Crystal record: HfZrTi2Si4Ge4 (P2)

This crystal was derived from ZrTiSi4 (F222; itself made from TiSi2 by substitution) by making a 2 + 2 superlattice of Si and Ge (100) planes (on the ordered crystal's own axes), then replacing 50% of the Zr by Hf in an ordered pattern.

VASP relaxed the cell in r2SCAN, with PBE PAW potentials (Si, Ti_sv, Ge_d, Zr_sv, Hf_pv), a 500 eV cutoff, Gaussian smearing of 0.1 eV. A copy was also relaxed with PBEsol (VASP) and the machine-learned potential PET-OMat-S.

Computing times, on virtual CPUs of a shared server
Method | k-points | One run
r2SCAN (VASP) | 5×6×5 | not given
r2SCAN (GPAW) | 5×6×5 | 5.1 min on 8 CPUs
PBEsol (VASP) | 5×6×5 | not given
MS2 (GPAW) | 5×6×5 | 6 min on 8 CPUs
PET-OMat-S | n/a | under 1 s on 1 CPU
One run is the wall time to compute the 12-atom cell from scratch, at fixed geometry with those k-points, plus any analysis of its bands, orbitals and charges, which differs between methods.

The density of states is a broadened average over interpolated bands, and can be 20% or more from the value at the Fermi level itself.

data_HfZrTi2Si4Ge4
_symmetry_space_group_name_H-M 'P2'
_symmetry_Int_Tables_number 3
_cell_length_a 6.185
_cell_length_b 5.027
_cell_length_c 6.192
_cell_angle_alpha 90
_cell_angle_beta 91.4
_cell_angle_gamma 90
loop_
_atom_site_label
_atom_site_fract_x
_atom_site_fract_y
_atom_site_fract_z
Ge1 0.1593 0.9961 0.1661
Si1 0.3436 0.5048 0.3508
Ge2 0.6631 0.2529 0.1684
Si2 0.1592 0.7463 0.6535
Ti1 0.5 0.9974 0.5
Ti2 0 0.5021 0
Hf1 0 0.2526 0.5
Zr1 0.5 0.7478 0

Property | r2SCAN | PBEsol | PET-OMat-S
Formation energy (eV/atom) | −0.443 | −0.572 | −0.463
Volume per atom (Å³) | 16.04 | 15.74 | 16.32
Bulk modulus (GPa) | n/a | n/a | 118
Density of states within 0.4 eV of E_F (states/eV per atom) | 0.33 | 0.35 | n/a

It has no band gap in r2SCAN.

At 0 K, PET-OMat-S finds no imaginary vibration in a supercell of 24 atoms.